Relaxed structures: Sr2MgPd4Sb3

One point defect at a time was put into Sr2MgPd4Sb3: Pd vacancy (site 1 of 3); Sb vacancy (4-fold site); Sb vacancy (5-fold site). The perfect cell has 30 atoms. Its lattice was held, and the atoms relaxed.

A neutral Pd vacancy (site 1 of 3) in Sr2MgPd4Sb3 (P-4m2), 30-atom cell, relaxed in r2SCAN:
{"group": "C222", "cell": {"a": 6.492, "b": 19.476, "c": 10.826}, "sites": [["Mg", "2a", 0, 0, 0], ["Mg", "4g", 0, 0.3366, 0], ["Pd", "2d", 0, 0, 0.5], ["Pd", "4h", 0, 0.1698, 0.5], ["Pd", "4h", 0, 0.33, 0.5], ["Pd", "4k", 0.25, 0.25, 0.1207], ["Pd", "8l", 0.2493, 0.0821, 0.8672], ["Sb", "2b", 0, 0.5, 0], ["Sb", "4g", 0, 0.1641, 0], ["Sb", "4k", 0.25, 0.25, 0.3645], ["Sb", "8l", 0.2477, 0.4159, 0.6233], ["Sr", "4k", 0.25, 0.25, 0.7419], ["Sr", "8l", 0.2482, 0.4185, 0.2675]]}

A neutral Pd vacancy (site 1 of 3) in Sr2MgPd4Sb3 (P-4m2), 30-atom cell, relaxed in PBEsol:
{"group": "C222", "cell": {"a": 6.442, "b": 19.326, "c": 10.721}, "sites": [["Mg", "2a", 0, 0, 0], ["Mg", "4g", 0, 0.3367, 0], ["Pd", "2d", 0, 0, 0.5], ["Pd", "4h", 0, 0.1692, 0.5], ["Pd", "4h", 0, 0.3293, 0.5], ["Pd", "4k", 0.25, 0.25, 0.1207], ["Pd", "8l", 0.2495, 0.082, 0.8659], ["Sb", "2b", 0, 0.5, 0], ["Sb", "4g", 0, 0.1638, 0], ["Sb", "4k", 0.25, 0.25, 0.3643], ["Sb", "8l", 0.2438, 0.4168, 0.6216], ["Sr", "4k", 0.25, 0.25, 0.7422], ["Sr", "8l", 0.2494, 0.0819, 0.2658]]}

A neutral Sb vacancy (4-fold site) in Sr2MgPd4Sb3 (P-4m2), 30-atom cell, relaxed in r2SCAN (doubtful: the cell's symmetry or starting geometry may have kept it from a lower structure):
{"group": "C222", "cell": {"a": 6.492, "b": 19.476, "c": 10.826}, "sites": [["Mg", "2a", 0, 0, 0], ["Mg", "4g", 0, 0.3303, 0], ["Pd", "2c", 0, 0.5, 0.5], ["Pd", "2d", 0, 0, 0.5], ["Pd", "4h", 0, 0.155, 0.5], ["Pd", "4h", 0, 0.3432, 0.5], ["Pd", "4k", 0.25, 0.25, 0.1342], ["Pd", "8l", 0.1629, 0.4446, 0.9053], ["Sb", "4g", 0, 0.1633, 0], ["Sb", "4k", 0.25, 0.25, 0.3853], ["Sb", "8l", 0.245, 0.4211, 0.6464], ["Sr", "4k", 0.25, 0.25, 0.7304], ["Sr", "8l", 0.2454, 0.0862, 0.2568]]}

A neutral Sb vacancy (4-fold site) in Sr2MgPd4Sb3 (P-4m2), 30-atom cell, relaxed in PBEsol (doubtful: a reported test of magnetic order or of stability may not show what is said of it):
{"group": "C222", "cell": {"a": 6.442, "b": 19.326, "c": 10.721}, "sites": [["Mg", "2a", 0, 0, 0], ["Mg", "4g", 0, 0.3303, 0], ["Pd", "2c", 0, 0.5, 0.5], ["Pd", "2d", 0, 0, 0.5], ["Pd", "4h", 0, 0.1539, 0.5], ["Pd", "4h", 0, 0.3447, 0.5], ["Pd", "4k", 0.25, 0.25, 0.1361], ["Pd", "8l", 0.1601, 0.4456, 0.9041], ["Sb", "4g", 0, 0.163, 0], ["Sb", "4k", 0.25, 0.25, 0.3877], ["Sb", "8l", 0.2454, 0.4217, 0.6483], ["Sr", "4k", 0.25, 0.25, 0.7299], ["Sr", "8l", 0.2454, 0.0866, 0.2566]]}

A neutral Sb vacancy (5-fold site) in Sr2MgPd4Sb3 (P-4m2), 30-atom cell, relaxed in r2SCAN:
29
Lattice="4.5906 4.5906 0 -9.1812 4.5906 0 0 0 10.8264" pbc="T T T"
Mg -0.05 0.059 0.015
Mg 0.05 4.532 0.015
Sb -2.295 6.886 0.009
Pd -6.903 4.615 1.349
Pd -2.278 4.566 1.349
Pd 2.295 4.591 1.488
Sr -4.594 2.313 2.759
Sr -4.587 6.868 2.759
Sr 0 2.295 2.958
Sb -6.875 4.572 3.986
Sb -2.307 4.61 3.986
Sb 2.295 4.591 4.149
Pd -2.655 2.368 5.3
Pd -0.062 4.911 5.309
Pd -6.526 6.813 5.3
Pd -4.528 8.861 5.309
Pd -4.591 4.591 5.462
Pd -2.295 6.886 5.451
Sb -4.712 2.377 6.962
Sb -4.469 6.804 6.962
Sr 2.295 4.591 7.843
Sr -2.184 4.439 7.97
Sr -6.998 4.742 7.97
Pd 0 2.295 9.422
Pd 0.01 6.834 9.535
Pd -4.6 6.937 9.535
Sb -2.26 2.251 10.823
Sb 2.26 2.339 10.823
Mg -4.591 4.591 10.789

A neutral Sb vacancy (5-fold site) in Sr2MgPd4Sb3 (P-4m2), 30-atom cell, relaxed in PBEsol:
29
Lattice="4.5552 4.5552 0 -9.1104 4.5552 0 0 0 10.7206" pbc="T T T"
Mg 0.031 4.56 0.004
Mg 4.524 4.55 0.004
Pd -2.262 4.54 1.369
Pd -6.849 4.57 1.369
Pd 2.278 4.555 1.485
Sr -4.524 2.268 2.823
Sr 0 2.278 2.785
Sr -4.587 6.842 2.823
Sb -6.839 4.544 3.985
Sb -2.271 4.566 3.985
Sb 2.278 4.555 4.123
Pd -2.278 6.833 5.342
Pd 0.023 0.229 5.439
Pd 2.109 2.242 5.402
Pd -2.109 2.313 5.402
Pd -0.023 4.326 5.439
Pd -4.555 4.555 5.358
Sb 0.034 6.755 6.655
Sb -4.589 6.911 6.655
Sr -2.247 4.501 7.9
Sr -6.863 4.609 7.9
Sr 2.278 4.555 7.852
Pd -4.554 6.849 9.275
Pd -0.001 6.817 9.275
Pd 0 2.278 9.353
Sb -2.291 2.252 10.698
Sb 2.291 2.303 10.698
Mg -4.555 4.555 10.699
Sb -2.278 6.833 10.686
